Relaxed structures: SrGaGeH

Biaxial strain was applied to SrGaGeH in the (0001) plane. Positive strain is tensile. The atoms and the rest of the lattice relaxed, so that the only stress is the imposed one.

SrGaGeH (P3m1), relaxed in WC (GPAW):
{"group": "P3m1", "cell": {"a": 4.212, "c": 4.886}, "sites": [["Ga", "1a", 0, 0, 0.5542], ["Ge", "1b", "1/3", "2/3", 0.4347], ["H", "1a", 0, 0, 0.9198], ["Sr", "1c", "2/3", "1/3", 0.9969]]}

SrGaGeH (P3m1), +0.5% biaxial strain in the (0001) plane, relaxed in PBEsol (Quantum ESPRESSO):
{"group": "P3m1", "cell": {"a": 4.219, "c": 4.84}, "sites": [["Ga", "1a", 0, 0, 0.5554], ["Ge", "1b", "1/3", "2/3", 0.436], ["H", "1a", 0, 0, 0.9159], ["Sr", "1c", "2/3", "1/3", 0.9984]]}

SrGaGeH (P3m1), +0.5% biaxial strain in the (0001) plane, relaxed in WC (GPAW):
{"group": "P3m1", "cell": {"a": 4.233, "c": 4.869}, "sites": [["Ga", "1a", 0, 0, 0.5538], ["Ge", "1b", "1/3", "2/3", 0.4343], ["H", "1a", 0, 0, 0.9206], ["Sr", "1c", "2/3", "1/3", 0.9968]]}

SrGaGeH (P3m1), +0.5% biaxial strain in the (0001) plane, relaxed in LDA (SIESTA):
{"group": "P3m1", "cell": {"a": 4.192, "c": 4.784}, "sites": [["Ga", "1a", 0, 0, 0.5568], ["Ge", "1b", "1/3", "2/3", 0.4319], ["H", "1a", 0, 0, 0.9199], ["Sr", "1c", "2/3", "1/3", 0.997]]}

SrGaGeH (P3m1), +1% biaxial strain in the (0001) plane, relaxed in WC (GPAW):
{"group": "P3m1", "cell": {"a": 4.254, "c": 4.851}, "sites": [["Ga", "1a", 0, 0, 0.5535], ["Ge", "1b", "1/3", "2/3", 0.434], ["H", "1a", 0, 0, 0.9214], ["Sr", "1c", "2/3", "1/3", 0.9967]]}

SrGaGeH (P3m1), +1% biaxial strain in the (0001) plane, relaxed in LDA (SIESTA):
{"group": "P3m1", "cell": {"a": 4.213, "c": 4.767}, "sites": [["Ga", "1a", 0, 0, 0.5565], ["Ge", "1b", "1/3", "2/3", 0.4314], ["H", "1a", 0, 0, 0.9208], ["Sr", "1c", "2/3", "1/3", 0.9969]]}

SrGaGeH (P3m1), +1.5% biaxial strain in the (0001) plane, relaxed in PBEsol (Quantum ESPRESSO):
{"group": "P3m1", "cell": {"a": 4.261, "c": 4.81}, "sites": [["Ga", "1a", 0, 0, 0.5548], ["Ge", "1b", "1/3", "2/3", 0.4355], ["H", "1a", 0, 0, 0.9171], ["Sr", "1c", "2/3", "1/3", 0.9982]]}

SrGaGeH (P3m1), +1.5% biaxial strain in the (0001) plane, relaxed in WC (GPAW):
{"group": "P3m1", "cell": {"a": 4.275, "c": 4.834}, "sites": [["Ga", "1a", 0, 0, 0.5532], ["Ge", "1b", "1/3", "2/3", 0.4336], ["H", "1a", 0, 0, 0.9222], ["Sr", "1c", "2/3", "1/3", 0.9966]]}

SrGaGeH (P3m1), +1.5% biaxial strain in the (0001) plane, relaxed in LDA (SIESTA):
{"group": "P3m1", "cell": {"a": 4.234, "c": 4.749}, "sites": [["Ga", "1a", 0, 0, 0.556], ["Ge", "1b", "1/3", "2/3", 0.4311], ["H", "1a", 0, 0, 0.9217], ["Sr", "1c", "2/3", "1/3", 0.9968]]}

SrGaGeH (P3m1), +1.5% biaxial strain in the (0001) plane, other dimensions held, relaxed in PBEsol (Quantum ESPRESSO):
{"group": "P3m1", "cell": {"a": 4.261, "c": 4.857}, "sites": [["Ga", "1a", 0, 0, 0.5557], ["Ge", "1b", "1/3", "2/3", 0.4359], ["H", "1a", 0, 0, 0.9151], ["Sr", "1c", "2/3", "1/3", 0.9989]]}

SrGaGeH (P3m1), +1.5% biaxial strain in the (0001) plane, other dimensions held, relaxed in WC (GPAW):
{"group": "P3m1", "cell": {"a": 4.275, "c": 4.886}, "sites": [["Ga", "1a", 0, 0, 0.5541], ["Ge", "1b", "1/3", "2/3", 0.4343], ["H", "1a", 0, 0, 0.9198], ["Sr", "1c", "2/3", "1/3", 0.9974]]}

SrGaGeH (P3m1), +1.5% biaxial strain in the (0001) plane, other dimensions held, relaxed in LDA (SIESTA):
{"group": "P3m1", "cell": {"a": 4.234, "c": 4.801}, "sites": [["Ga", "1a", 0, 0, 0.557], ["Ge", "1b", "1/3", "2/3", 0.4316], ["H", "1a", 0, 0, 0.9195], ["Sr", "1c", "2/3", "1/3", 0.9975]]}
